Relaxed structures: YAlO3

In YAlO3, one Al atom in 8 was replaced by Si, Zn or Ge. All runs used one cell of 40 atoms, in which the atoms and the lattice relaxed.

YAlO3 (R32), relaxed in r2SCAN+D3(BJ):
{"group": "R32", "cell": {"a": 5.338, "c": 13.705}, "sites": [["Al", "6c", 0, 0, 0.398], ["O", "9d", 0, 0.655, 0], ["O", "9e", 0, 0.2627, 0.5], ["Y", "6c", 0, 0, 0.1112]]}

Zn substituting for Al in YAlO3 (R32), 1 in 8, spin-polarized, relaxed in r2SCAN:
{"group": "R3", "cell": {"a": 10.73, "c": 13.909}, "sites": [["Al", "3a", 0, 0, 0.5953], ["Al", "9b", 0.0025, 0.5032, 0.4022], ["Al", "9b", 0.0095, 0.4998, 0.6042], ["O", "9b", 0.0086, 0.3723, 0.5047], ["O", "9b", 0.0112, 0.1583, 0.6817], ["O", "9b", 0.0121, 0.6771, 0.0051], ["O", "9b", 0.0277, 0.8167, 0.8387], ["O", "9b", 0.1477, 0.1231, 0.5126], ["O", "9b", 0.1496, 0.4758, 0.6668], ["O", "9b", 0.1589, 0.4845, 0.0003], ["O", "9b", 0.1887, 0.7111, 0.8278], ["Y", "3a", 0, 0, 0.0709], ["Y", "3a", 0, 0, 0.805], ["Y", "9b", 0.0258, 0.5138, 0.1169], ["Y", "9b", 0.0262, 0.5159, 0.8893], ["Zn", "3a", 0, 0, 0.3772]]}

Zn substituting for Al in YAlO3 (R32), 1 in 8, spin-polarized, relaxed in PBEsol:
{"group": "R3", "cell": {"a": 10.697, "c": 13.902}, "sites": [["Al", "3a", 0, 0, 0.596], ["Al", "9b", 0.0027, 0.5028, 0.4019], ["Al", "9b", 0.0097, 0.5004, 0.6041], ["O", "9b", 0.0095, 0.1574, 0.6818], ["O", "9b", 0.0097, 0.372, 0.5049], ["O", "9b", 0.0113, 0.6756, 0.0048], ["O", "9b", 0.0266, 0.8163, 0.8384], ["O", "9b", 0.1485, 0.1225, 0.512], ["O", "9b", 0.1503, 0.4771, 0.6674], ["O", "9b", 0.1583, 0.4848, 0.0006], ["O", "9b", 0.1889, 0.1438, 0.1621], ["Y", "3a", 0, 0, 0.071], ["Y", "3a", 0, 0, 0.8051], ["Y", "9b", 0.0263, 0.5144, 0.1165], ["Y", "9b", 0.0271, 0.5158, 0.889], ["Zn", "3a", 0, 0, 0.3776]]}

Zn substituting for Al in YAlO3 (R32), 1 in 8, spin-polarized, relaxed in r2SCAN+D3(BJ):
{"group": "R3", "cell": {"a": 10.705, "c": 13.837}, "sites": [["Al", "3a", 0, 0, 0.5956], ["Al", "9b", 0.0027, 0.5034, 0.402], ["Al", "9b", 0.0091, 0.5001, 0.6042], ["O", "9b", 0.009, 0.3727, 0.5044], ["O", "9b", 0.0111, 0.1582, 0.6812], ["O", "9b", 0.0116, 0.6769, 0.0052], ["O", "9b", 0.0274, 0.8165, 0.8389], ["O", "9b", 0.1479, 0.1219, 0.512], ["O", "9b", 0.1499, 0.476, 0.6664], ["O", "9b", 0.1589, 0.4842, 0.0006], ["O", "9b", 0.1891, 0.1442, 0.1617], ["Y", "3a", 0, 0, 0.071], ["Y", "3a", 0, 0, 0.8059], ["Y", "9b", 0.0262, 0.5142, 0.1174], ["Y", "9b", 0.0264, 0.5155, 0.8892], ["Zn", "3a", 0, 0, 0.3779]]}

Ge substituting for Al in YAlO3 (R32), 1 in 8, spin-polarized, relaxed in r2SCAN+D3(BJ):
{"group": "R3", "cell": {"a": 10.763, "c": 13.699}, "sites": [["Al", "3a", 0, 0, 0.6071], ["Al", "9b", 0.0044, 0.5007, 0.601], ["Al", "9b", 0.1671, 0.8324, 0.731], ["Ge", "3a", 0, 0, 0.4007], ["O", "9b", 0.0001, 0.3697, 0.4971], ["O", "9b", 0.0005, 0.6731, 0.0009], ["O", "9b", 0.0053, 0.871, 0.502], ["O", "9b", 0.0061, 0.1639, 0.6672], ["O", "9b", 0.0374, 0.8341, 0.8336], ["O", "9b", 0.146, 0.4732, 0.0013], ["O", "9b", 0.1672, 0.4954, 0.6647], ["O", "9b", 0.1689, 0.7017, 0.8364], ["Y", "3a", 0, 0, 0.1099], ["Y", "3a", 0, 0, 0.887], ["Y", "9b", 0.1648, 0.3336, 0.2196], ["Y", "9b", 0.1689, 0.3382, 0.4435]]}
